Monoclinic B8N2AsP3Sb2 from first principles

B8N2AsP3Sb2 was modelled from Ga4NAs2Sb (I-42m; itself made from GaAs by substitution) by replacing 75% of the As by P in an ordered pattern, then replacing Ga by B.

We optimised the atoms and lattice with plane-wave r2SCAN in VASP, keeping the symmetry. We then ran G0W0@HSE06 (VASP) on the result.

Computing times, on virtual CPUs of a shared Intel Xeon server
Method | k-points | One run
r2SCAN (VASP) | 4×4×3 | 2.7 min on 1 CPU
SCAN (VASP) | 4×4×3 | 3.8 min on 1 CPU
LMBJ (VASP) | 4×4×3 | 2.6 min on 1 CPU
r2SCANh (VASP) | 2×2×2 | 2.7 min on 2 CPUs
HSE06 (VASP) | 2×2×2 | 2.9 min on 2 CPUs
G0W0@HSE06 (VASP) | 2×2×2 | 11 min on 16 CPUs
evGW0@PBEsol (VASP) | 2×2×2 | 9.9 min on 8 CPUs
One run is the wall time to compute the 16-atom cell from scratch, at fixed geometry with those k-points, plus any analysis of its bands, orbitals and charges, which differs between methods.

The G0W0@HSE06 gap is rough, as its basis and k-mesh aren't fully converged. Spin-orbit coupling is left out of the properties listed below, though the crystal holds Sb. The formation energy's elemental references include orthorhombic P. Optical values are for the mean permittivity over polarisations, from direct transitions, broadened by 0.1 eV or more, and lack excitons, local fields and phonons. They have a k-mesh of their own (6×6×4), which can leave them a few per cent off. For G0W0@HSE06 they come from the transitions of r2SCAN, all moved by the difference between the direct gaps, which can jump by a few tenths of an eV where that gap changes its k-point or its bands. The onset of absorption is not the band gap. In tests on known crystals, it was typically 23% too low in PBEsol and 8% too low in r2SCAN.

{"space_group": "C2 (No. 5)", "abc_angstrom": [6.448, 8.789, 6.451], "angles": [90, 90.01, 90], "sites": [["N", "4c", 0.2507, 0.2501, 0.7462], ["B", "4c", 0.2487, 0.3727, 0.557], ["B", "4c", 0.242, 0.8665, 0.0604], ["B", "4c", 0.059, 0.6321, 0.2597], ["B", "4c", 0.0585, 0.1286, 0.7496], ["P", "2b", 0, 0.5011, 0.5], ["P", "2a", 0, 0.9988, 0], ["As", "2a", 0, 0.4998, 0], ["P", "2b", 0, 0.0003, 0.5], ["Sb", "4c", 0.2502, 0.25, 0.2505]]}

Method | Band gap (eV) | Formation energy (eV/atom) | Volume per atom (Å³) | Onset of strong absorption (10 per μm), in eV
r2SCAN | 1.54 | −0.093 | 11.42 | 2.96
G0W0@HSE06 | 2.13 | n/a | n/a | 3.49

In r2SCAN the valence edge is mainly B p and Sb p. The self-consistent evGW0@PBEsol in the program VASP gives a band gap of 1.84 eV.

At 0 K, the machine-learned potential SevenNet-0 finds no imaginary vibration at the zone centre.